Relaxed structures: GaBNAs

Biaxial strain was applied to GaBNAs in the (0001) plane. Positive strain is tensile. Indices refer to the conventional cell of the ordered crystal (P-6m2). The atoms and the rest of the lattice relaxed, so that the only stress is the imposed one.

GaBNAs (P-6m2), relaxed in r2SCAN+D3(BJ) (VASP):
{"group": "P-6m2", "cell": {"a": 3.276, "c": 6.909}, "sites": [["As", "1e", "2/3", "1/3", 0], ["B", "1a", 0, 0, 0], ["Ga", "1b", 0, 0, 0.5], ["N", "1d", "1/3", "2/3", 0.5]]}

GaBNAs (P-6m2), relaxed in r2SCAN+rVV10 (VASP):
{"group": "P-6m2", "cell": {"a": 3.28, "c": 6.937}, "sites": [["As", "1e", "2/3", "1/3", 0], ["B", "1a", 0, 0, 0], ["Ga", "1b", 0, 0, 0.5], ["N", "1d", "1/3", "2/3", 0.5]]}

GaBNAs (P-6m2), relaxed in LDA (SIESTA):
{"group": "P-6m2", "cell": {"a": 3.275, "c": 6.683}, "sites": [["As", "1e", "2/3", "1/3", 0], ["B", "1a", 0, 0, 0], ["Ga", "1b", 0, 0, 0.5], ["N", "1d", "1/3", "2/3", 0.5]]}

GaBNAs (P-6m2), -1% biaxial strain in the (0001) plane, relaxed in r2SCAN+D3(BJ) (VASP):
{"group": "P-6m2", "cell": {"a": 3.243, "c": 6.923}, "sites": [["As", "1e", "2/3", "1/3", 0], ["B", "1a", 0, 0, 0], ["Ga", "1b", 0, 0, 0.5], ["N", "1d", "1/3", "2/3", 0.5]]}

GaBNAs (P-6m2), -1% biaxial strain in the (0001) plane, relaxed in LDA (SIESTA):
{"group": "P-6m2", "cell": {"a": 3.242, "c": 6.698}, "sites": [["As", "1e", "2/3", "1/3", 0], ["B", "1a", 0, 0, 0], ["Ga", "1b", 0, 0, 0.5], ["N", "1d", "1/3", "2/3", 0.5]]}

GaBNAs (P-6m2), -0.5% biaxial strain in the (0001) plane, relaxed in r2SCAN+D3(BJ) (VASP):
{"group": "P-6m2", "cell": {"a": 3.259, "c": 6.915}, "sites": [["As", "1e", "2/3", "1/3", 0], ["B", "1a", 0, 0, 0], ["Ga", "1b", 0, 0, 0.5], ["N", "1d", "1/3", "2/3", 0.5]]}

GaBNAs (P-6m2), -0.5% biaxial strain in the (0001) plane, relaxed in rev-vdW-DF2 (Quantum ESPRESSO):
{"group": "P-6m2", "cell": {"a": 3.286, "c": 6.89}, "sites": [["As", "1e", "2/3", "1/3", 0], ["B", "1a", 0, 0, 0], ["Ga", "1b", 0, 0, 0.5], ["N", "1d", "1/3", "2/3", 0.5]]}

GaBNAs (P-6m2), -0.5% biaxial strain in the (0001) plane, relaxed in LDA (SIESTA):
{"group": "P-6m2", "cell": {"a": 3.259, "c": 6.687}, "sites": [["As", "1e", "2/3", "1/3", 0], ["B", "1a", 0, 0, 0], ["Ga", "1b", 0, 0, 0.5], ["N", "1d", "1/3", "2/3", 0.5]]}

GaBNAs (P-6m2), +0.5% biaxial strain in the (0001) plane, relaxed in r2SCAN+D3(BJ) (VASP):
{"group": "P-6m2", "cell": {"a": 3.292, "c": 6.908}, "sites": [["As", "1e", "2/3", "1/3", 0], ["B", "1a", 0, 0, 0], ["Ga", "1b", 0, 0, 0.5], ["N", "1d", "1/3", "2/3", 0.5]]}

GaBNAs (P-6m2), +0.5% biaxial strain in the (0001) plane, relaxed in rev-vdW-DF2 (Quantum ESPRESSO):
{"group": "P-6m2", "cell": {"a": 3.319, "c": 6.875}, "sites": [["As", "1e", "2/3", "1/3", 0], ["B", "1a", 0, 0, 0], ["Ga", "1b", 0, 0, 0.5], ["N", "1d", "1/3", "2/3", 0.5]]}

GaBNAs (P-6m2), +0.5% biaxial strain in the (0001) plane, relaxed in LDA (SIESTA):
{"group": "P-6m2", "cell": {"a": 3.291, "c": 6.662}, "sites": [["As", "1e", "2/3", "1/3", 0], ["B", "1a", 0, 0, 0], ["Ga", "1b", 0, 0, 0.5], ["N", "1d", "1/3", "2/3", 0.5]]}

GaBNAs (P-6m2), +1% biaxial strain in the (0001) plane, relaxed in r2SCAN+D3(BJ) (VASP):
{"group": "P-6m2", "cell": {"a": 3.308, "c": 6.906}, "sites": [["As", "1e", "2/3", "1/3", 0], ["B", "1a", 0, 0, 0], ["Ga", "1b", 0, 0, 0.5], ["N", "1d", "1/3", "2/3", 0.5]]}

GaBNAs (P-6m2), +1% biaxial strain in the (0001) plane, relaxed in rev-vdW-DF2 (Quantum ESPRESSO):
{"group": "P-6m2", "cell": {"a": 3.336, "c": 6.866}, "sites": [["As", "1e", "2/3", "1/3", 0], ["B", "1a", 0, 0, 0], ["Ga", "1b", 0, 0, 0.5], ["N", "1d", "1/3", "2/3", 0.5]]}

GaBNAs (P-6m2), +1% biaxial strain in the (0001) plane, relaxed in r2SCAN+rVV10 (VASP):
{"group": "P-6m2", "cell": {"a": 3.313, "c": 6.916}, "sites": [["As", "1e", "2/3", "1/3", 0], ["B", "1a", 0, 0, 0], ["Ga", "1b", 0, 0, 0.5], ["N", "1d", "1/3", "2/3", 0.5]]}

GaBNAs (P-6m2), +1% biaxial strain in the (0001) plane, relaxed in LDA (SIESTA):
{"group": "P-6m2", "cell": {"a": 3.308, "c": 6.649}, "sites": [["As", "1e", "2/3", "1/3", 0], ["B", "1a", 0, 0, 0], ["Ga", "1b", 0, 0, 0.5], ["N", "1d", "1/3", "2/3", 0.5]]}

GaBNAs (P-6m2), +1% biaxial strain in the (0001) plane, other dimensions held, relaxed in r2SCAN+D3(BJ) (VASP):
{"group": "P-6m2", "cell": {"a": 3.308, "c": 6.912}, "sites": [["As", "1e", "2/3", "1/3", 0], ["B", "1a", 0, 0, 0], ["Ga", "1b", 0, 0, 0.5], ["N", "1d", "1/3", "2/3", 0.5]]}

GaBNAs (P-6m2), +1% biaxial strain in the (0001) plane, other dimensions held, relaxed in rev-vdW-DF2 (Quantum ESPRESSO):
{"group": "P-6m2", "cell": {"a": 3.336, "c": 6.883}, "sites": [["As", "1e", "2/3", "1/3", 0], ["B", "1a", 0, 0, 0], ["Ga", "1b", 0, 0, 0.5], ["N", "1d", "1/3", "2/3", 0.5]]}

GaBNAs (P-6m2), +1% biaxial strain in the (0001) plane, other dimensions held, relaxed in LDA (SIESTA):
{"group": "P-6m2", "cell": {"a": 3.308, "c": 6.674}, "sites": [["As", "1e", "2/3", "1/3", 0], ["B", "1a", 0, 0, 0], ["Ga", "1b", 0, 0, 0.5], ["N", "1d", "1/3", "2/3", 0.5]]}
